Relaxed structures: Ag2CO3

The amount of Ir in Ag2CO3 was varied, by putting it in place of one Ag atom in cells of 48, 24 and 12 atoms. In each cell the atoms and the lattice relaxed.

Ag2CO3 (P21/m), relaxed in r2SCAN+rVV10:
{"group": "P2_1/m", "cell": {"a": 3.107, "b": 9.593, "c": 4.863, "beta": 91.75}, "sites": [["Ag", "4f", 0.234, 0.573, 0.1995], ["C", "2e", 0.2227, 0.25, 0.2833], ["O", "2e", 0.0589, 0.25, 0.0347], ["O", "4f", 0.305, 0.1342, 0.4056]]}

Ag2CO3 (P21/m), relaxed in HISS:
{"group": "P2_1/m", "cell": {"a": 3.401, "b": 9.642, "c": 4.922, "beta": 96.55}, "sites": [["Ag", "4f", 0.2143, 0.5749, 0.2196], ["C", "2e", 0.1998, 0.25, 0.2792], ["O", "2e", 0.0155, 0.25, 0.0376], ["O", "4f", 0.2902, 0.1359, 0.3997]]}

Ir substituting for Ag in Ag2CO3 (P21/m), 6.25% Ir, relaxed in r2SCAN:
48
Lattice="-6.0089 0.0899 -4.643 6.7339 -0.0788 -5.2047 0.1261 -9.6651 0.0257" pbc="T T T"
O 0.744 -7.166 -9.625
Ir 1.437 -4.243 -8.932
Ag 1.44 -0.559 -8.903
C 1.329 -7.138 -8.467
O 1.658 -6.01 -7.935
O -1.617 -8.49 -7.832
O 1.574 -8.221 -7.849
O -1.705 -6.265 -7.665
O 2.491 -3.664 -7.209
O 2.779 -1.428 -7.18
O -0.35 -1.308 -6.917
O -0.487 -3.511 -6.682
C 2.901 -2.563 -6.616
C -0.146 -2.374 -6.229
C -3.192 -2.255 -6.239
Ag 3.008 -9.153 -6.017
Ag -0.245 -8.938 -5.936
Ag 2.896 -5.532 -5.898
Ag -0.399 -5.507 -5.772
Ag -3.304 -8.849 -5.703
Ag -3.632 -5.346 -5.671
O 3.427 -2.693 -5.459
O -2.656 -2.283 -5.062
O 0.425 -2.302 -5.064
O 3.591 -7.364 -4.879
O -5.711 -2.394 -4.765
O 0.462 -7.24 -4.715
O -2.645 -7.15 -4.517
Ag 4.588 -4.245 -4.076
Ag 4.21 -1.007 -4.144
Ag 1.13 -4.085 -3.962
Ag 1.024 -0.56 -3.943
Ag -2.13 -4.079 -3.809
Ag -2.04 -0.601 -3.817
C 4.103 -7.426 -3.68
C 0.956 -7.203 -3.521
C -2.176 -7.187 -3.319
O 1.19 -6.073 -2.966
O 1.204 -8.292 -2.886
O -1.973 -8.316 -2.729
O -1.91 -6.089 -2.709
O 2.632 -3.423 -2.25
O 2.487 -1.208 -2.12
O -0.68 -3.573 -1.836
O -0.675 -1.368 -1.798
C -0.357 -2.468 -1.251
Ag -0.653 -8.978 -0.898
Ag -0.586 -5.482 -0.921

Ir substituting for Ag in Ag2CO3 (P21/m), 6.25% Ir, relaxed in PBEsol:
48
Lattice="-5.8285 0.0957 -4.5694 6.7635 -0.0787 -5.4222 0.1295 -9.5865 0.0295" pbc="T T T"
O 0.882 -7.103 -9.78
Ir 1.639 -4.198 -9.072
Ag 1.712 -0.53 -9.104
C 1.495 -7.081 -8.628
O 1.844 -5.954 -8.099
O 1.746 -8.172 -8.019
O -1.416 -8.41 -7.89
O -1.466 -6.175 -7.767
O 2.646 -3.628 -7.338
O 2.885 -1.381 -7.3
O -0.21 -1.284 -6.975
O -0.344 -3.497 -6.784
C 3.033 -2.52 -6.74
C 0.007 -2.364 -6.31
C -3.008 -2.238 -6.204
Ag 3.063 -9.084 -6.127
Ag -0.122 -8.884 -5.982
Ag 2.944 -5.469 -6.015
Ag -0.287 -5.433 -5.823
Ag -3.154 -8.783 -5.691
Ag -3.545 -5.296 -5.622
O 3.566 -2.639 -5.578
O 0.607 -2.315 -5.152
O 3.579 -7.304 -5.02
O -2.436 -2.26 -5.032
O 0.472 -7.175 -4.783
O -5.496 -2.366 -4.675
O -2.581 -7.091 -4.515
Ag 4.671 -4.225 -4.283
Ag 4.275 -0.961 -4.288
Ag 1.249 -4.076 -4.039
Ag 1.137 -0.575 -4.043
C 4.129 -7.353 -3.828
Ag -2.002 -4.057 -3.828
Ag -1.885 -0.56 -3.838
C 1.022 -7.158 -3.604
C -2.075 -7.122 -3.327
O 1.29 -8.258 -2.994
O 1.285 -6.032 -3.045
O -1.849 -8.246 -2.733
O -1.797 -6.013 -2.731
O 2.599 -3.422 -2.259
O 2.5 -1.197 -2.169
O -0.641 -3.545 -1.838
O -0.626 -1.336 -1.796
C -0.317 -2.44 -1.245
Ag -0.588 -5.419 -0.913
Ag -0.709 -8.939 -0.836

Ir substituting for Ag in Ag2CO3 (P21/m), 6.25% Ir, relaxed in r2SCAN+rVV10:
48
Lattice="-5.9487 0.0712 -4.6987 6.4974 -0.0341 -5.0478 0.0769 -9.636 0.0497" pbc="T T T"
O 0.592 -7.127 -9.516
Ir 1.228 -4.205 -8.817
Ag 1.263 -0.544 -8.804
C 1.156 -7.094 -8.349
O -1.713 -8.459 -7.763
O 1.467 -5.961 -7.813
O 1.402 -8.173 -7.728
O -1.816 -6.237 -7.581
O 2.291 -3.619 -7.097
O 2.582 -1.384 -7.065
O -0.485 -1.299 -6.864
O -0.603 -3.503 -6.626
C 2.697 -2.52 -6.502
C -0.288 -2.361 -6.168
C -3.271 -2.229 -6.241
Ag 2.781 -9.076 -5.883
Ag -0.369 -8.907 -5.852
Ag 2.71 -5.496 -5.791
Ag -3.379 -8.799 -5.666
Ag -0.478 -5.504 -5.727
Ag -3.614 -5.335 -5.699
O 3.213 -2.647 -5.339
O -2.751 -2.272 -5.061
O 0.249 -2.279 -4.987
O 3.465 -7.305 -4.761
O -5.714 -2.413 -4.811
O 0.419 -7.217 -4.67
O -2.631 -7.127 -4.506
Ag 4.052 -0.968 -4.06
Ag 4.321 -4.189 -3.93
Ag 0.987 -4.052 -3.902
Ag 0.935 -0.56 -3.881
Ag -2.159 -4.061 -3.803
Ag -2.074 -0.614 -3.819
C 3.949 -7.376 -3.554
C 0.882 -7.168 -3.463
C -2.186 -7.171 -3.3
O 1.105 -6.034 -2.913
O 1.116 -8.251 -2.815
O -1.993 -8.302 -2.711
O -1.929 -6.075 -2.682
O 2.501 -3.369 -2.216
O 2.347 -1.158 -2.054
O -0.745 -3.58 -1.821
O -0.733 -1.375 -1.795
C -0.418 -2.472 -1.242
Ag -0.68 -8.951 -0.879
Ag -0.617 -5.48 -0.896

Ir substituting for Ag in Ag2CO3 (P21/m), 12.5% Ir, spin-polarized, relaxed in r2SCAN:
24
Lattice="-2.7809 -0.0642 -4.856 3.5279 -0.0677 -5.1763 -0.0169 -9.6897 -0.1145" pbc="T T T"
O 0.604 -7.443 -9.915
Ir 1.134 -4.474 -9.317
C 1.154 -7.362 -8.762
O 1.354 -6.148 -8.253
O 1.507 -8.362 -8.089
O -0.132 -1.249 -7.07
O -0.42 -3.452 -7.024
C -0.031 -2.39 -6.456
Ag 2.542 -5.661 -6.319
Ag -0.186 -9.032 -6.086
Ag -0.599 -5.505 -5.95
O 0.478 -2.42 -5.264
O 0.342 -7.322 -4.864
Ag 1.06 -4.273 -4.11
Ag 1.205 -0.754 -4.047
Ag -1.875 -0.832 -3.797
C 0.787 -7.359 -3.647
O 1.068 -8.483 -3.09
O 0.941 -6.265 -2.998
O -0.821 -3.516 -2.089
O -0.524 -1.329 -1.931
C -0.432 -2.506 -1.443
Ag -0.503 -9.112 -1.014
O 0.107 -2.61 -0.229

Ir substituting for Ag in Ag2CO3 (P21/m), 12.5% Ir, spin-polarized, relaxed in PBEsol (doubtful):
24
Lattice="-2.4774 0.0546 -4.7871 3.7462 -0.1024 -5.4462 0.2301 -9.5798 -0.0177" pbc="T T T"
C 1.812 -7.2 -8.897
O 2.123 -6.049 -8.369
O 2.086 -8.28 -8.287
O 0.122 -1.176 -7.063
O -0.005 -3.403 -7.036
C 0.354 -2.316 -6.49
Ag 3.292 -9.114 -6.398
Ag 3.084 -5.554 -6.394
Ag 0.222 -8.89 -6.015
Ag -0.238 -5.326 -5.821
O 3.689 -7.285 -5.264
O 0.979 -2.348 -5.349
O 0.658 -7.178 -4.857
Ag 1.638 -4.195 -4.277
Ag 1.407 -0.648 -4.162
Ir -1.83 -4.192 -3.929
Ag -1.675 -0.67 -3.891
C 1.188 -7.217 -3.669
O 1.418 -8.353 -3.096
O 1.471 -6.122 -3.08
O -0.726 -3.603 -2.09
O -0.548 -1.371 -1.998
C -0.337 -2.511 -1.471
O 0.279 -2.583 -0.32

Ir substituting for Ag in Ag2CO3 (P21/m), 12.5% Ir, spin-polarized, relaxed in HISS (doubtful: it relaxed to a cell whose proportions differ from the given one's by over 8%):
24
Lattice="-2.8117 -0.0755 -4.8149 4.1012 -0.0483 -5.4388 -0.0602 -9.6085 -0.1125" pbc="T T T"
O 1.16 -7.426 -10.221
Ir 1.678 -4.45 -9.585
C 1.685 -7.341 -9.07
Ag 1.735 -1.013 -8.961
O 1.947 -6.15 -8.591
O 1.956 -8.34 -8.375
O 0.111 -1.255 -7.095
O -0.224 -3.424 -6.971
Ag 3.321 -5.694 -6.773
C 0.217 -2.365 -6.458
Ag 0.197 -8.816 -6.344
Ag -0.357 -5.378 -5.901
O 0.777 -2.385 -5.309
O 0.589 -7.178 -4.96
Ag 1.675 -4.175 -4.232
Ag 1.267 -0.717 -4.027
C 1.026 -7.214 -3.757
O 1.269 -8.335 -3.198
O 1.208 -6.135 -3.12
O -0.968 -3.521 -2.024
O -0.613 -1.363 -1.96
C -0.516 -2.514 -1.444
Ag -0.366 -9.046 -1.183
O 0.079 -2.601 -0.274

Ir substituting for Ag in Ag2CO3 (P21/m), 25% Ir, spin-polarized, relaxed in r2SCAN:
12
Lattice="-2.8634 0.2075 0.8631 1.4638 -0.0811 -5.6056 0.6151 -9.6116 -0.1776" pbc="T T T"
O 1.593 -7.351 -5.507
Ag 0.905 -0.768 -4.365
Ir -0.939 -4.132 -3.934
C -1.017 -7.066 -3.391
O -0.803 -5.888 -2.857
O -0.975 -8.096 -2.645
O 0.034 -1.281 -2.098
O -0.382 -3.479 -2.047
C -0.006 -2.392 -1.482
Ag -1.608 -5.293 -0.589
Ag -1.852 -8.713 -0.383
O -2.52 -2.246 0.641

Ir substituting for Ag in Ag2CO3 (P21/m), 25% Ir, spin-polarized, relaxed in PBEsol:
12
Lattice="-2.8094 0.2449 0.8391 1.3917 -0.0858 -5.5995 0.7303 -9.703 -0.1462" pbc="T T T"
O -0.848 -7.192 -4.703
Ag 0.375 -0.638 -4.159
Ir -0.736 -4.17 -4.01
C -0.838 -7.09 -3.428
O -0.655 -5.886 -2.909
O -1.006 -8.069 -2.63
O -0.028 -3.509 -2.179
O -0.215 -1.289 -1.96
C 0.083 -2.443 -1.48
Ag 0.608 -9.13 -1.06
Ag -1.377 -5.299 -0.673
O -2.297 -2.303 0.592

Ir substituting for Ag in Ag2CO3 (P21/m), 25% Ir, spin-polarized, relaxed in r2SCAN+rVV10:
12
Lattice="-2.821 0.1833 0.8652 1.4498 -0.0602 -5.5962 0.5328 -9.5646 -0.1621" pbc="T T T"
O 1.591 -7.3 -5.497
Ag 0.917 -0.752 -4.364
Ir -0.963 -4.11 -3.914
C -1.052 -7.039 -3.367
O -0.856 -5.859 -2.827
O -1.073 -8.062 -2.612
O 0.104 -1.282 -2.113
O -0.467 -3.443 -2.022
C -0.016 -2.377 -1.478
Ag -1.64 -5.284 -0.581
Ag -1.899 -8.701 -0.367
O -2.496 -2.255 0.649
